Hf2IClBr4 (Pm)

This crystal was modelled from ZrIBr2 (Ama2) by replacing 50% of the I by Cl in an ordered pattern, then replacing Zr by Hf.

Method
The geometry is from r2SCAN+D3(BJ) (our DFT code, 500 eV cutoff) under symmetry constraints. Single-point runs followed with MGGAC (VASP). Values from the hybrid HSE06+D3(BJ) (our DFT code) and rVV10 (our DFT code) follow a separate relaxation.

Computing times, on virtual CPUs of a shared AMD EPYC server
Method | k-points | One run
r2SCAN+D3(BJ) (our DFT code) | 6×7×7 | 3.7 min on 1 CPU
rVV10 (our DFT code) | 6×7×7 | 2.2 min on 1 CPU
r2SCAN (our DFT code) | 6×7×7 | 2.1 min on 1 CPU
MGGAC (VASP) | 6×7×7 | not given
HSE06+D3(BJ) (our DFT code) | 3×3×3 | 1.7 min on 1 CPU
One run is the wall time to compute the 8-atom cell from scratch, at fixed geometry with those k-points, plus any analysis of its bands, orbitals and charges, which differs between methods. Semilocal runs correct the energies, forces and stresses of HSE06+D3(BJ) (our DFT code) for a coarse k-mesh, and a single run's time leaves them out.

Spin-orbit coupling is left out of the properties listed below, though the crystal holds I. The formation energy's elemental references include the Br2 molecule and the I2 molecule. HSE06+D3(BJ) (our DFT code): In tests on layered crystals, this functional made a layer's own lattice about 1% too small, and put the layers about 3% too close. MGGAC is a meta-GGA whose exchange comes from a model hole and depends on the kinetic energy density alone. The HSE06+D3(BJ) k-mesh is coarse, which can put its gap about 0.05 eV off. The density of states is a broadened average over interpolated bands, and can be 20% or more from the value at the Fermi level itself.

Structure
Monoclinic, Pm (No. 6), with a = 6.770 Å, b = 6.178 Å, c = 6.869 Å, β = 117.6°
Br 1b (0.694, 1/2, 0.695), 1a (0.677, 0, 0.996), 1b (0.983, 1/2, 0.306), 1a (0.014, 0, 0.685)
Hf 2c (0.003, 0.240, 0.001)
Cl 1b (0.286, 1/2, 0.983)
I 1a (0.352, 0, 0.339)

Stability
At 0 K, r2SCAN+D3(BJ) finds no imaginary vibration at the zone centre.

Properties
Property | Method and value
Band gap (eV) | r2SCAN+D3(BJ) gives 0.19, HSE06+D3(BJ) gives 0.59, rVV10 gives 0.00, MGGAC gives 0.37
Formation energy (eV/atom) | r2SCAN+D3(BJ) gives −1.685, HSE06+D3(BJ) gives −1.648, rVV10 gives −1.549
Volume per atom (Å³) | r2SCAN+D3(BJ) gives 31.83, HSE06+D3(BJ) gives 30.11, rVV10 gives 31.02
Bulk modulus (GPa) | rVV10 gives 18
Density of states at E_F (states/eV per atom) | rVV10 gives 0.46
Shear modulus (GPa) | rVV10 gives 10
Highest phonon at Γ (cm⁻¹) | r2SCAN+D3(BJ) gives 280, rVV10 gives 276